Orthorhombic HfCoZn from first principles

HfCoZn was built from ZrCoZn (Cmcm) by replacing Zr by Hf.

Method
Structure relaxed by r2SCAN in our DFT code. Relaxed separately: the hybrid HSE06 (our DFT code), PBEsol (our DFT code) and the machine-learned potential MACE-MPA-0.

Computing times, on virtual CPUs of a shared Intel Xeon server
Method | k-points | One run
r2SCAN (our DFT code) | 10×10×7 | 1.8 min on 1 CPU
PBEsol (our DFT code) | 10×10×7 | 97 s on 1 CPU
OFR2 (VASP) | 10×10×7 | not given
r2SCAN+rVV10 (our DFT code) | 10×10×7 | 73 s on 1 CPU
HSE06 (our DFT code) | 8×8×6 | 69 s on 6 CPUs
MACE-MPA-0 | n/a | under 1 s on 1 CPU
PBEsol+DMFT (w2dynamics) | 10×10×8 | not given
One run is the wall time to compute the 6-atom cell from scratch, at fixed geometry with those k-points, plus any analysis of its bands, orbitals and charges, which differs between methods. DMFT's k-points and times are for primitive cells, which can have fewer atoms, and one run covers its bands and all the iterations of its loop.

The properties listed below are for a state with no moment on Co. HSE06 tends to make a metal's bands too wide and its moments too large, so a GGA is often nearer to measurement. The density of states is a broadened average over interpolated bands, and can be 20% or more from the value at the Fermi level itself.

Structure
{"space_group": "Cmcm (No. 63)", "abc_angstrom": [3.984, 8.872, 5.027], "angles": [90, 90, 90], "sites": [["Co", "4c", 0, 0.4033, 0.25], ["Zn", "4a", 0, 0, 0], ["Hf", "4c", 0, 0.7084, 0.25]]}

Properties
Property | r2SCAN | HSE06 | PBEsol | MACE-MPA-0
Formation energy (eV/atom) | −0.316 | −0.153 | −0.399 | −0.385
Volume per atom (Å³) | 14.81 | 14.95 | 14.57 | 15.10
Bulk modulus (GPa) | n/a | 156 | 164 | 153
Density of states at E_F (states/eV per atom) | 0.49 | 0.36 | 0.53 | n/a
Shear modulus (GPa) | n/a | 77 | 77 | 71
Debye temperature from elasticity (K) | n/a | 352 | 351 | 341
Highest phonon at Γ (cm⁻¹) | 265 | 263 | 270 | 250

It has no band gap in r2SCAN, and the states at the Fermi level are mainly Co d and Hf d. It has none in HSE06 either. Dynamical mean-field theory (PBEsol+DMFT in w2dynamics; U = 7.3 eV and J = 0.88 eV on Co d) describes the paramagnet at 600 K. Such results depend on U and J. The paramagnet is a Fermi liquid. It has a mass enhancement of 1.2 and no large unscreened d moment.

Stability
At 0 K, r2SCAN finds no imaginary vibration at the zone centre.